Relaxed structures: MgCdSnGeO6

A uniaxial stress strained MgCdSnGeO6 along [1-100]. Positive strain is tensile. Indices refer to the conventional cell of the ordered crystal (R3). The atoms and the rest of the lattice relaxed, so that the only stress is the imposed one.

MgCdSnGeO6 (R3), -2% uniaxial strain along [1-100], relaxed in PBEsol:
10
Lattice="-1.4825 2.6544 -4.6256 2.975 0.0108 -4.6227 -1.4827 -2.6332 -4.6135" pbc="T T T"
Ge 0.016 0.035 -13.812
Cd -0.004 0.038 -10.678
O 0.218 -1.763 -7.99
O -1.597 0.724 -8.01
O 1.404 1.108 -7.995
Sn 0.013 0.011 -7.008
O -1.164 -1.026 -5.542
O 1.458 -0.512 -5.544
O -0.287 1.556 -5.543
Mg -0.005 0.006 -4.078

MgCdSnGeO6 (R3), -1% uniaxial strain along [1-100], relaxed in PBEsol:
10
Lattice="-1.4992 2.6404 -4.609 3.0038 0.0056 -4.6075 -1.4995 -2.6296 -4.6027" pbc="T T T"
Ge 0.008 0.018 -13.773
Cd -0.002 0.019 -10.641
O 0.22 -1.766 -7.97
O -1.62 0.708 -7.98
O 1.412 1.092 -7.973
Sn 0.007 0.006 -6.989
O -1.177 -1.025 -5.526
O 1.471 -0.515 -5.528
O -0.29 1.55 -5.527
Mg -0.003 0.003 -4.06

MgCdSnGeO6 (R3), +1% uniaxial strain along [1-100], relaxed in PBEsol:
10
Lattice="-1.5332 2.6125 -4.5782 3.0609 -0.0048 -4.5791 -1.5332 -2.6221 -4.5837" pbc="T T T"
Ge -0.009 -0.016 -13.699
Cd 0.001 -0.018 -10.573
O 0.223 -1.77 -7.934
O -1.665 0.678 -7.925
O 1.43 1.062 -7.931
Sn -0.007 -0.004 -6.953
O -1.204 -1.025 -5.499
O 1.495 -0.52 -5.498
O -0.296 1.537 -5.498
Mg 0.002 -0.002 -4.027

MgCdSnGeO6 (R3), +2% uniaxial strain along [1-100], relaxed in PBEsol:
10
Lattice="-1.5504 2.5989 -4.5647 3.0892 -0.0093 -4.5661 -1.5505 -2.6177 -4.5755" pbc="T T T"
Ge -0.018 -0.031 -13.667
Cd 0.001 -0.035 -10.544
O 0.223 -1.771 -7.919
O -1.687 0.664 -7.901
O 1.438 1.049 -7.911
Sn -0.014 -0.008 -6.937
O -1.219 -1.025 -5.487
O 1.507 -0.523 -5.484
O -0.299 1.53 -5.484
Mg 0.004 -0.004 -4.012

MgCdSnGeO6 (R3), +2% uniaxial strain along [1-100], other dimensions held, relaxed in PBEsol:
10
Lattice="-1.5465 2.6261 -4.5927 3.0931 0 -4.5927 -1.5465 -2.6261 -4.5927" pbc="T T T"
Ge -0.005 -0.001 -13.739
Cd 0.008 -0.01 -10.607
O 0.232 -1.765 -7.955
O 1.441 1.076 -7.955
O -1.678 0.685 -7.944
Sn -0.006 0.005 -6.972
O -1.215 -1.023 -5.511
O 1.512 -0.518 -5.512
O -0.293 1.549 -5.511
Mg 0.005 0.002 -4.037
